Magnetic moments of Gd6Co6AsP16 (I-43m)

The starting structure is that of Ce6Ni6P17 (I-43m), with Ce replaced by Gd, the P on one of its sites replaced by As, and Ni replaced by Co.

Method
VASP relaxed the atoms and the lattice in PBE+U, with PBE PAW potentials (P, Co, As, Gd), a 520 eV cutoff, Gaussian smearing of 0.1 eV, U = 6 eV on Gd f and 4×4×4 k-points along the computed cell's own vectors. The spins are collinear and spin–orbit coupling is left out, so no moment has an orbital part. An atom's moment is the part within a sphere round it, so the atoms' moments needn't add up to the cell's. In a test, a search of spin orders like the one below ended with antiparallel spins for three in four known antiferromagnets, and with parallel ones for seven in eight ferromagnets.

Computing times, on virtual CPUs of a shared Intel Xeon server
Method | k-points | Work | Runs | Total CPU time
PBE+U (VASP) | 4×4×4 | 1 cell of 29 atoms, relaxed | 6 | 13 h
A total includes any relaxation, mostly from another method's geometry, and further runs for band edges, spin states, other properties or references, whose cells and meshes can differ.

The PBE+U formation energy is against the pure elements, each relaxed by the same method, and has no fitted corrections. In a test on known compounds, such values lay typically 0.05 eV per atom from measured enthalpies, and over 0.18 in one case of ten. It doesn't show whether the crystal is stable against other compounds.

Structure
The crystal is cubic (I-43m). Its 29-atom cell in extended XYZ format, in Å:
29
Lattice="-5.0045 5.0045 5.0045 5.0045 -5.0045 5.0045 5.0045 5.0045 -5.0045" pbc="T T T"
P -1.996 1.996 4.316
P 5.693 1.996 1.996
P -1.996 4.316 1.996
P 1.996 -1.996 4.316
P 4.316 -1.996 1.996
P 1.996 5.693 1.996
P 1.996 1.996 5.693
P 4.316 1.996 -1.996
P 1.996 4.316 -1.996
P 3.009 3.009 0.688
P 0.688 3.009 3.009
P 3.009 0.688 3.009
P -2.09 2.09 2.09
P 2.09 -2.09 2.09
P 2.09 2.09 -2.09
P 2.915 2.915 2.915
Co 2.502 0 5.005
Co 0 2.502 5.005
Co 5.005 0 2.502
Co 5.005 2.502 0
Co 2.502 5.005 0
Co 0 5.005 2.502
As 0 0 0
Gd 7.079 0 0
Gd 0 2.93 0
Gd 0 0 2.93
Gd 2.93 0 0
Gd 0 7.079 0
Gd 0 0 7.079

Spin moments in μB, in the same order of atoms:
PBE+U: −0.02 −0.02 −0.02 −0.02 −0.02 −0.02 −0.02 −0.02 −0.02 −0.02 −0.02 −0.02 −0.01 −0.01 −0.01 −0.01 −0.04 −0.04 −0.04 −0.04 −0.04 −0.04 −0.06 6.89 6.89 6.89 6.89 6.89 6.89

Results
Net spin moment of the 29-atom cell: PBE+U gives 42.26 μB
Formation energy: PBE+U gives −0.794 eV/atom
Volume: PBE+U gives 17.29 Å³ per atom

In PBE+U the state given has parallel spins, and no gap or one of under 0.1 eV. Its spins started with sizes of 2.5 μB on Co and 7 μB on Gd. The crystal was first relaxed from a start with the spin of Gd opposed to those of the 3d metals, and two other patterns of signs were then tried at that geometry. The first state is the one given. The nearest other had antiparallel spins that cancel, and lay within 1 meV per atom of Gd of it, above or below. So small a difference leaves the true order open. The relaxation kept the symmetry of the atoms and their starting spins. Any distortions of under 0.02 Å were then averaged out.